MgSnHfO4 (Imma)

MgSnHfO4 was built from MgZnHfO4 (Imma) by replacing Zn by Sn.

Method
VASP relaxed the cell in r2SCAN, with PBE PAW potentials (O, Mg, Sn_d, Hf_pv), a 520 eV cutoff, Gaussian smearing of 0.1 eV. That geometry also served for G0W0@r2SCAN (VASP). A copy was also relaxed with the machine-learned potential MACE-MPA-0.

Computing times, on virtual CPUs of a shared Intel Xeon server
Method | k-points | One run
r2SCAN (VASP) | 7×7×7 | not given
r2SCAN (GPAW) | 7×7×7 | 28 min on 8 CPUs
TASK (VASP) | 7×7×7 | not given
HSE06 (VASP) | 6×6×6 | not given
G0W0@r2SCAN (VASP) | 3×3×3 | not given
MACE-MPA-0 | n/a | under 1 s on 1 CPU
One run is the wall time to compute the 14-atom cell from scratch, at fixed geometry with those k-points, plus any analysis of its bands, orbitals and charges, which differs between methods. HSE06 (VASP) takes its exact exchange from every second k-point along each axis.

The G0W0@r2SCAN k-mesh misses a band edge, which was reached by a step of 0.65 eV along the r2SCAN bands.

Structure
The crystal is orthorhombic (Imma). Its primitive cell in fractional coordinates:
a, b, c = 6.452, 6.452, 6.452 Å; α, β, γ = 113.66°, 122.05°, 93.9°
O 0.7535 0.2357 0.5177
O 0.2465 0.7643 0.4823
O 0.218 0.2357 0.9823
O 0.782 0.7643 0.0177
O 0.7661 0.2079 0.9418
O 0.2339 0.7921 0.0582
O 0.7661 0.8243 0.5582
O 0.2339 0.1757 0.4418
Mg 0 0.5 0
Mg 0 0 0.5
Sn 0.3568 0.6068 0.75
Sn 0.6432 0.3932 0.25
Hf 0.5 0 0.5
Hf 0 0 0

Stability
At 0 K, MACE-MPA-0 finds it unstable against strain.

Properties
Band gap (eV): r2SCAN gives 1.87, G0W0@r2SCAN gives 2.75
Formation energy (eV/atom): r2SCAN gives −2.734, MACE-MPA-0 gives −2.620
Volume per atom (Å³): r2SCAN gives 13.88, MACE-MPA-0 gives 14.53
Harmonic-mean electron mass (m_e): r2SCAN gives 0.596

In r2SCAN the gap is direct; the valence edge is mainly O p and Sn s; the conduction edge is mainly Sn p and O p. evGW@r2SCAN in the program VASP has no result, as its cycles of GW didn't settle.